Relaxed structures: Al4NAs2Bi

In Al4NAs2Bi, every Al atom was replaced by B or In. Each began in the structure of Al4NAs2Bi, and the atoms and the lattice relaxed within its symmetry.

Al4NAs2Bi (I-4), relaxed in r2SCAN+SOC (our DFT code):
{"group": "I-4", "cell": {"a": 5.516, "c": 10.838}, "sites": [["Al", "8g", 0.1896, 0.7225, 0.1465], ["As", "2a", 0, 0, 0], ["As", "2d", 0, 0.5, 0.75], ["Bi", "2b", 0, 0, 0.5], ["N", "2c", 0, 0.5, 0.25]]}

B4NAs2Bi (I-4), relaxed in PBEsol (our DFT code):
{"group": "I-4", "cell": {"a": 4.689, "c": 9.2}, "sites": [["As", "2a", 0, 0, 0], ["As", "2d", 0, 0.5, 0.75], ["B", "8g", 0.1778, 0.7157, 0.1461], ["Bi", "2b", 0, 0, 0.5], ["N", "2c", 0, 0.5, 0.25]]}

B4NAs2Bi (I-4), relaxed in r2SCAN+SOC (our DFT code):
{"group": "I-4", "cell": {"a": 4.709, "c": 9.25}, "sites": [["As", "2a", 0, 0, 0], ["As", "2d", 0, 0.5, 0.75], ["B", "8g", 0.1798, 0.7164, 0.1453], ["Bi", "2b", 0, 0, 0.5], ["N", "2c", 0, 0.5, 0.25]]}

B4NAs2Bi (I-4), relaxed in HSE06 (our DFT code):
{"group": "I-4", "cell": {"a": 4.686, "c": 9.208}, "sites": [["As", "2a", 0, 0, 0], ["As", "2d", 0, 0.5, 0.75], ["B", "8g", 0.1794, 0.7153, 0.1456], ["Bi", "2b", 0, 0, 0.5], ["N", "2c", 0, 0.5, 0.25]]}

In4NAs2Bi (I-4), relaxed in PBEsol (our DFT code):
{"group": "I-4", "cell": {"a": 5.976, "c": 11.776}, "sites": [["As", "2a", 0, 0, 0], ["As", "2d", 0, 0.5, 0.75], ["Bi", "2b", 0, 0, 0.5], ["In", "8g", 0.1989, 0.7295, 0.1435], ["N", "2c", 0, 0.5, 0.25]]}

In4NAs2Bi (I-4), relaxed in r2SCAN+SOC (our DFT code):
{"group": "I-4", "cell": {"a": 5.992, "c": 11.861}, "sites": [["As", "2a", 0, 0, 0], ["As", "2d", 0, 0.5, 0.75], ["Bi", "2b", 0, 0, 0.5], ["In", "8g", 0.1995, 0.7296, 0.1434], ["N", "2c", 0, 0.5, 0.25]]}

In4NAs2Bi (I-4), relaxed in HSE06 (our DFT code):
{"group": "I-4", "cell": {"a": 5.987, "c": 11.817}, "sites": [["As", "2a", 0, 0, 0], ["As", "2d", 0, 0.5, 0.75], ["Bi", "2b", 0, 0, 0.5], ["In", "8g", 0.1995, 0.7287, 0.1431], ["N", "2c", 0, 0.5, 0.25]]}

In4NAs2Bi (I-4), relaxed in LDA (CP2K):
{"group": "I-4", "cell": {"a": 5.932, "c": 11.696}, "sites": [["As", "2a", 0, 0, 0], ["As", "2d", 0, 0.5, 0.75], ["Bi", "2b", 0, 0, 0.5], ["In", "8g", 0.2002, 0.7294, 0.143], ["N", "2c", 0, 0.5, 0.25]]}
